Relaxed structures: MgGeN2

Biaxial strain was applied to MgGeN2 in the (010) plane. Positive strain is tensile. Indices refer to the conventional cell of the ordered crystal (P21/c). The atoms and the rest of the lattice relaxed, so that the only stress is the imposed one.

MgGeN2 (P21/c), relaxed in PBEsol (GPAW):
{"group": "P2_1/c", "cell": {"a": 5.538, "b": 6.521, "c": 5.541, "beta": 92.02}, "sites": [["Ge", "4e", 0.1637, 0.6374, 0.5819], ["Mg", "4e", 0.3214, 0.1285, 0.5964], ["N", "4e", 0.1805, 0.1202, 0.9293], ["N", "4e", 0.2945, 0.6489, 0.8983]]}

MgGeN2 (P21/c), relaxed in RPBE (VASP):
{"group": "P2_1/c", "cell": {"a": 5.651, "b": 6.616, "c": 5.635, "beta": 91.93}, "sites": [["Ge", "4e", 0.1639, 0.6371, 0.5814], ["Mg", "4e", 0.3208, 0.129, 0.5963], ["N", "4e", 0.1793, 0.121, 0.928], ["N", "4e", 0.2964, 0.6484, 0.8978]]}

MgGeN2 (P21/c), relaxed in revTPSS (VASP):
{"group": "P2_1/c", "cell": {"a": 5.491, "b": 6.508, "c": 5.524, "beta": 92.09}, "sites": [["Ge", "4e", 0.1632, 0.6375, 0.5821], ["Mg", "4e", 0.3212, 0.1281, 0.5966], ["N", "4e", 0.1825, 0.1192, 0.9306], ["N", "4e", 0.2922, 0.6488, 0.8987]]}

MgGeN2 (P21/c), relaxed in PBE (SIESTA):
{"group": "P2_1/c", "cell": {"a": 5.618, "b": 6.6, "c": 5.616, "beta": 92.03}, "sites": [["Ge", "4e", 0.1651, 0.6374, 0.5819], ["Mg", "4e", 0.3195, 0.1286, 0.5963], ["N", "4e", 0.1794, 0.1207, 0.9286], ["N", "4e", 0.2969, 0.6487, 0.8982]]}

MgGeN2 (P21/c), -2% biaxial strain in the (010) plane, relaxed in PBEsol (GPAW):
{"group": "P2_1/c", "cell": {"a": 5.428, "b": 6.663, "c": 5.431, "beta": 92.02}, "sites": [["Ge", "4e", 0.164, 0.6364, 0.5829], ["Mg", "4e", 0.32, 0.1281, 0.5933], ["N", "4e", 0.1865, 0.1178, 0.9353], ["N", "4e", 0.2908, 0.6477, 0.9058]]}

MgGeN2 (P21/c), -2% biaxial strain in the (010) plane, relaxed in RPBE (VASP):
{"group": "P2_1/c", "cell": {"a": 5.538, "b": 6.747, "c": 5.523, "beta": 91.93}, "sites": [["Ge", "4e", 0.1643, 0.6362, 0.5823], ["Mg", "4e", 0.3199, 0.1287, 0.5937], ["N", "4e", 0.1848, 0.1188, 0.9334], ["N", "4e", 0.2932, 0.6473, 0.9046]]}

MgGeN2 (P21/c), -2% biaxial strain in the (010) plane, relaxed in revTPSS (VASP):
{"group": "P2_1/c", "cell": {"a": 5.382, "b": 6.654, "c": 5.413, "beta": 92.09}, "sites": [["Ge", "4e", 0.1634, 0.6363, 0.5836], ["Mg", "4e", 0.3198, 0.1278, 0.5936], ["N", "4e", 0.189, 0.1166, 0.9373], ["N", "4e", 0.2879, 0.6476, 0.9069]]}

MgGeN2 (P21/c), -2% biaxial strain in the (010) plane, relaxed in PBE (SIESTA):
{"group": "P2_1/c", "cell": {"a": 5.505, "b": 6.734, "c": 5.503, "beta": 92.03}, "sites": [["Ge", "4e", 0.1652, 0.6366, 0.5831], ["Mg", "4e", 0.3186, 0.1282, 0.5939], ["N", "4e", 0.1853, 0.1184, 0.9347], ["N", "4e", 0.2931, 0.6475, 0.9054]]}

MgGeN2 (P21/c), -1% biaxial strain in the (010) plane, relaxed in PBEsol (GPAW):
{"group": "P2_1/c", "cell": {"a": 5.483, "b": 6.59, "c": 5.486, "beta": 92.02}, "sites": [["Ge", "4e", 0.1638, 0.6369, 0.5825], ["Mg", "4e", 0.3208, 0.1283, 0.5949], ["N", "4e", 0.1835, 0.119, 0.9322], ["N", "4e", 0.2927, 0.6483, 0.902]]}

MgGeN2 (P21/c), -1% biaxial strain in the (010) plane, relaxed in RPBE (VASP):
{"group": "P2_1/c", "cell": {"a": 5.595, "b": 6.68, "c": 5.579, "beta": 91.93}, "sites": [["Ge", "4e", 0.1641, 0.6367, 0.5819], ["Mg", "4e", 0.3204, 0.1289, 0.595], ["N", "4e", 0.182, 0.1199, 0.9305], ["N", "4e", 0.2949, 0.6479, 0.901]]}

MgGeN2 (P21/c), -1% biaxial strain in the (010) plane, relaxed in revTPSS (VASP):
{"group": "P2_1/c", "cell": {"a": 5.437, "b": 6.579, "c": 5.469, "beta": 92.09}, "sites": [["Ge", "4e", 0.1627, 0.637, 0.5832], ["Mg", "4e", 0.321, 0.128, 0.5955], ["N", "4e", 0.1861, 0.1178, 0.9341], ["N", "4e", 0.2897, 0.6481, 0.903]]}

MgGeN2 (P21/c), -1% biaxial strain in the (010) plane, relaxed in PBE (SIESTA):
{"group": "P2_1/c", "cell": {"a": 5.562, "b": 6.665, "c": 5.559, "beta": 92.03}, "sites": [["Ge", "4e", 0.1652, 0.637, 0.5825], ["Mg", "4e", 0.319, 0.1284, 0.595], ["N", "4e", 0.1823, 0.1195, 0.9314], ["N", "4e", 0.2951, 0.6481, 0.9017]]}

MgGeN2 (P21/c), +1% biaxial strain in the (010) plane, relaxed in PBEsol (GPAW):
{"group": "P2_1/c", "cell": {"a": 5.594, "b": 6.454, "c": 5.597, "beta": 92.02}, "sites": [["Ge", "4e", 0.1636, 0.6379, 0.5813], ["Mg", "4e", 0.3219, 0.1286, 0.5977], ["N", "4e", 0.1776, 0.1215, 0.9268], ["N", "4e", 0.2961, 0.6496, 0.8949]]}

MgGeN2 (P21/c), +1% biaxial strain in the (010) plane, relaxed in RPBE (VASP):
{"group": "P2_1/c", "cell": {"a": 5.708, "b": 6.556, "c": 5.692, "beta": 91.93}, "sites": [["Ge", "4e", 0.1637, 0.6376, 0.5809], ["Mg", "4e", 0.3211, 0.1292, 0.5975], ["N", "4e", 0.1767, 0.1222, 0.9258], ["N", "4e", 0.2978, 0.649, 0.8946]]}

MgGeN2 (P21/c), +1% biaxial strain in the (010) plane, relaxed in revTPSS (VASP):
{"group": "P2_1/c", "cell": {"a": 5.546, "b": 6.438, "c": 5.579, "beta": 92.09}, "sites": [["Ge", "4e", 0.1631, 0.6381, 0.5812], ["Mg", "4e", 0.3218, 0.1282, 0.5979], ["N", "4e", 0.1794, 0.1205, 0.9277], ["N", "4e", 0.2943, 0.6495, 0.8949]]}

MgGeN2 (P21/c), +1% biaxial strain in the (010) plane, relaxed in PBE (SIESTA):
{"group": "P2_1/c", "cell": {"a": 5.674, "b": 6.538, "c": 5.672, "beta": 92.03}, "sites": [["Ge", "4e", 0.1649, 0.6378, 0.5814], ["Mg", "4e", 0.3199, 0.1289, 0.5979], ["N", "4e", 0.1768, 0.1219, 0.9264], ["N", "4e", 0.2984, 0.6492, 0.8952]]}

MgGeN2 (P21/c), +2% biaxial strain in the (010) plane, relaxed in PBEsol (GPAW):
{"group": "P2_1/c", "cell": {"a": 5.649, "b": 6.391, "c": 5.652, "beta": 92.02}, "sites": [["Ge", "4e", 0.1634, 0.6384, 0.5807], ["Mg", "4e", 0.3222, 0.1287, 0.5991], ["N", "4e", 0.1749, 0.1228, 0.9246], ["N", "4e", 0.2976, 0.6503, 0.8917]]}

MgGeN2 (P21/c), +2% biaxial strain in the (010) plane, relaxed in RPBE (VASP):
{"group": "P2_1/c", "cell": {"a": 5.764, "b": 6.499, "c": 5.748, "beta": 91.93}, "sites": [["Ge", "4e", 0.1635, 0.638, 0.5803], ["Mg", "4e", 0.3212, 0.1293, 0.5986], ["N", "4e", 0.1743, 0.1233, 0.9239], ["N", "4e", 0.2991, 0.6497, 0.8918]]}

MgGeN2 (P21/c), +2% biaxial strain in the (010) plane, relaxed in revTPSS (VASP):
{"group": "P2_1/c", "cell": {"a": 5.601, "b": 6.371, "c": 5.634, "beta": 92.09}, "sites": [["Ge", "4e", 0.163, 0.6386, 0.5805], ["Mg", "4e", 0.3222, 0.1284, 0.5992], ["N", "4e", 0.1764, 0.1219, 0.9252], ["N", "4e", 0.2961, 0.6502, 0.8914]]}

MgGeN2 (P21/c), +2% biaxial strain in the (010) plane, relaxed in PBE (SIESTA):
{"group": "P2_1/c", "cell": {"a": 5.73, "b": 6.478, "c": 5.728, "beta": 92.03}, "sites": [["Ge", "4e", 0.1647, 0.6382, 0.5807], ["Mg", "4e", 0.3203, 0.129, 0.599], ["N", "4e", 0.1742, 0.1232, 0.9242], ["N", "4e", 0.3, 0.6498, 0.8921]]}

MgGeN2 (P21/c), +2% biaxial strain in the (010) plane, other dimensions held, relaxed in PBEsol (GPAW):
{"group": "P2_1/c", "cell": {"a": 5.649, "b": 6.521, "c": 5.652, "beta": 92.02}, "sites": [["Ge", "4e", 0.163, 0.6377, 0.5805], ["Mg", "4e", 0.3211, 0.1287, 0.598], ["N", "4e", 0.1766, 0.1211, 0.9276], ["N", "4e", 0.2952, 0.6505, 0.8937]]}

MgGeN2 (P21/c), +2% biaxial strain in the (010) plane, other dimensions held, relaxed in RPBE (VASP):
{"group": "P2_1/c", "cell": {"a": 5.764, "b": 6.616, "c": 5.748, "beta": 91.93}, "sites": [["Ge", "4e", 0.1631, 0.6374, 0.5801], ["Mg", "4e", 0.3203, 0.1294, 0.5979], ["N", "4e", 0.1757, 0.1219, 0.9264], ["N", "4e", 0.297, 0.6498, 0.8935]]}

MgGeN2 (P21/c), +2% biaxial strain in the (010) plane, other dimensions held, relaxed in revTPSS (VASP):
{"group": "P2_1/c", "cell": {"a": 5.601, "b": 6.507, "c": 5.634, "beta": 92.09}, "sites": [["Ge", "4e", 0.1625, 0.6379, 0.5803], ["Mg", "4e", 0.3211, 0.1284, 0.5981], ["N", "4e", 0.1784, 0.1202, 0.9284], ["N", "4e", 0.2934, 0.6503, 0.8938]]}

MgGeN2 (P21/c), +2% biaxial strain in the (010) plane, other dimensions held, relaxed in PBE (SIESTA):
{"group": "P2_1/c", "cell": {"a": 5.73, "b": 6.6, "c": 5.728, "beta": 92.03}, "sites": [["Ge", "4e", 0.1641, 0.6377, 0.5807], ["Mg", "4e", 0.3195, 0.129, 0.5982], ["N", "4e", 0.1759, 0.1217, 0.9269], ["N", "4e", 0.2978, 0.6498, 0.8942]]}
